Relaxed structures: GeO2

In GeO2, one O atom in 16 was replaced by N, Cl or As. All runs used one cell of 24 atoms, in which the atoms and the lattice relaxed.

N substituting for O in GeO2 (P42/mnm), 1 in 16, spin-polarized, relaxed in PBE (Quantum ESPRESSO):
{"group": "Imm2", "cell": {"a": 6.366, "b": 11.665, "c": 6.364}, "sites": [["Ge", "2a", 0, 0, 0.0033], ["Ge", "2b", 0, 0.5, 0.9984], ["Ge", "4d", 0, 0.1262, 0.4987], ["Ge", "4d", 0, 0.25, 0.999], ["Ge", "4d", 0, 0.375, 0.5005], ["N", "2a", 0, 0, 0.6956], ["O", "2a", 0, 0, 0.3031], ["O", "2b", 0, 0.5, 0.3074], ["O", "2b", 0, 0.5, 0.6925], ["O", "4d", 0, 0.2501, 0.3071], ["O", "4d", 0, 0.2516, 0.6929], ["O", "8e", 0.1924, 0.3754, 0.0003], ["O", "8e", 0.1936, 0.126, 0.0005]]}

Cl substituting for O in GeO2 (P42/mnm), 1 in 16, relaxed in PBE (Quantum ESPRESSO):
{"group": "Imm2", "cell": {"a": 6.383, "b": 11.887, "c": 6.732}, "sites": [["Cl", "2a", 0, 0, 0.2888], ["Ge", "2a", 0, 0, 0.9441], ["Ge", "2b", 0, 0.5, 0.0105], ["Ge", "4d", 0, 0.1426, 0.523], ["Ge", "4d", 0, 0.2492, 0.0166], ["Ge", "4d", 0, 0.3794, 0.4997], ["O", "2a", 0, 0, 0.6754], ["O", "2b", 0, 0.5, 0.3101], ["O", "2b", 0, 0.5, 0.6883], ["O", "4d", 0, 0.2514, 0.3145], ["O", "4d", 0, 0.2611, 0.696], ["O", "8e", 0.1908, 0.1249, 0.9837], ["O", "8e", 0.194, 0.3719, 0.0121]]}

As substituting for O in GeO2 (P42/mnm), 1 in 16, spin-polarized, relaxed in PBE (Quantum ESPRESSO):
24
Lattice="-5.1409 -5.1675 0 5.3264 -5.3499 0 0.0928 -5.2587 5.6339" pbc="T T T"
O -0.649 -4.561 1.333
Ge -2.123 -8.087 1.42
O -4.411 -5.781 1.406
O -0.921 -9.513 1.461
Ge 2.331 -7.647 1.49
O 1.061 -6.292 1.457
O -3.313 -8.564 2.726
O -1.551 -6.796 2.68
Ge -0.147 -10.75 2.811
Ge -0.24 -5.491 2.819
O 1.921 -8.656 2.904
O 3.683 -6.887 2.949
Ge -2.902 -7.556 4.139
O 1.154 -11.551 4.173
O 4.313 -9.604 4.169
Ge 3.111 -8.178 4.21
O 0.823 -5.872 4.224
O -0.556 -9.819 4.297
Ge 0.393 -15.337 5.632
O 1.495 -13.921 5.632
O -1.116 -12.351 5.632
Ge 0.07 -10.92 5.632
O 2.071 -8.628 5.632
As -1.013 -7.568 5.632
